Relaxed structures: PNF2

In PNF2, a fraction x of the P atoms was replaced by As. Every composition used one cell of 8 atoms with 2 of these sites, and the atoms and the lattice relaxed.

PNF2 (Cmc21), relaxed in HSE06+D3 (VASP):
{"group": "Cmc2_1", "cell": {"a": 8.535, "b": 5.264, "c": 4.986}, "sites": [["F", "8b", 0.137, 0.3228, 0.5615], ["N", "4a", 0, 0.0856, 0.1978], ["P", "4a", 0, 0.1407, 0.5019]]}

PNF2 (Cmc21), relaxed in LDA (VASP):
{"group": "Cmc2_1", "cell": {"a": 8.132, "b": 4.996, "c": 4.984}, "sites": [["F", "8b", 0.1444, 0.341, 0.5633], ["N", "4a", 0, 0.0934, 0.1952], ["P", "4a", 0, 0.1479, 0.501]]}

PNF2 (Cmc21), relaxed in PBEsol+D3(BJ) (SIESTA):
{"group": "Cmc2_1", "cell": {"a": 8.196, "b": 5.047, "c": 4.831}, "sites": [["F", "8b", 0.1458, 0.3338, 0.5778], ["N", "4a", 0, 0.1184, 0.1707], ["P", "4a", 0, 0.1448, 0.4964]]}

AsPN2F4 (Cm), relaxed in HSE06+D3 (VASP):
{"group": "Cm", "cell": {"a": 5.406, "b": 8.686, "c": 5.019, "beta": 90.33}, "sites": [["As", "2a", 0.3656, 0.5, 0.9958], ["F", "4b", 0.169, 0.3538, 0.0719], ["F", "4b", 0.3158, 0.1342, 0.5788], ["N", "2a", 0.1219, 0, 0.1894], ["N", "2a", 0.3986, 0.5, 0.6599], ["P", "2a", 0.1442, 0, 0.4991]]}

AsPN2F4 (Cm), relaxed in rVV10 (our DFT code):
{"group": "Cm", "cell": {"a": 5.344, "b": 8.583, "c": 5.024, "beta": 90.24}, "sites": [["As", "2a", 0.3619, 0.5, 0.995], ["F", "4b", 0.1591, 0.3488, 0.0765], ["F", "4b", 0.3246, 0.1383, 0.5829], ["N", "2a", 0.133, 0, 0.1823], ["N", "2a", 0.3895, 0.5, 0.6515], ["P", "2a", 0.1484, 0, 0.4981]]}

AsPN2F4 (Cm), relaxed in r2SCAN+D3(BJ) (our DFT code):
{"group": "Cm", "cell": {"a": 5.312, "b": 8.557, "c": 4.975, "beta": 90.2}, "sites": [["As", "2a", 0.3627, 0.5, 0.995], ["F", "4b", 0.1643, 0.3519, 0.076], ["F", "4b", 0.3206, 0.1365, 0.5812], ["N", "2a", 0.1286, 0, 0.1833], ["N", "2a", 0.3919, 0.5, 0.6551], ["P", "2a", 0.147, 0, 0.4978]]}

AsPN2F4 (Cm), relaxed in LDA (VASP):
{"group": "Cm", "cell": {"a": 5.164, "b": 8.287, "c": 4.98, "beta": 90.59}, "sites": [["As", "2a", 0.3591, 0.5, 0.9936], ["F", "4b", 0.1523, 0.3459, 0.0743], ["F", "4b", 0.3313, 0.1413, 0.584], ["N", "2a", 0.1336, 0, 0.1844], ["N", "2a", 0.3888, 0.5, 0.6527], ["P", "2a", 0.1514, 0, 0.4984]]}

AsPN2F4 (Cm), relaxed in PBEsol+D3(BJ) (SIESTA):
{"group": "Cm", "cell": {"a": 5.247, "b": 8.387, "c": 4.884, "beta": 90.04}, "sites": [["As", "2a", 0.3613, 0.5, 0.9931], ["F", "4b", 0.1564, 0.3452, 0.0874], ["F", "4b", 0.3262, 0.1422, 0.5892], ["N", "2a", 0.1482, 0, 0.1672], ["N", "2a", 0.3761, 0.5, 0.6377], ["P", "2a", 0.1491, 0, 0.4944]]}

AsNF2 (Cmc21), relaxed in HSE06+D3 (VASP):
{"group": "Cmc2_1", "cell": {"a": 8.815, "b": 5.529, "c": 5.115}, "sites": [["As", "4a", 0, 0.1396, 0.4944], ["F", "8b", 0.1438, 0.3278, 0.5844], ["N", "4a", 0, 0.1293, 0.1597]]}

AsNF2 (Cmc21), relaxed in rVV10 (our DFT code):
{"group": "Cmc2_1", "cell": {"a": 8.671, "b": 5.452, "c": 5.132}, "sites": [["As", "4a", 0, 0.1455, 0.494], ["F", "8b", 0.1492, 0.341, 0.5884], ["N", "4a", 0, 0.1392, 0.1521]]}

AsNF2 (Cmc21), relaxed in r2SCAN+D3(BJ) (our DFT code):
{"group": "Cmc2_1", "cell": {"a": 8.659, "b": 5.416, "c": 5.07}, "sites": [["As", "4a", 0, 0.1432, 0.4938], ["F", "8b", 0.146, 0.3342, 0.5867], ["N", "4a", 0, 0.1345, 0.1556]]}

AsNF2 (Cmc21), relaxed in PBEsol+D3(BJ) (SIESTA):
{"group": "Cmc2_1", "cell": {"a": 8.529, "b": 5.391, "c": 5.014}, "sites": [["As", "4a", 0, 0.1456, 0.491], ["F", "8b", 0.1515, 0.342, 0.596], ["N", "4a", 0, 0.1496, 0.1398]]}
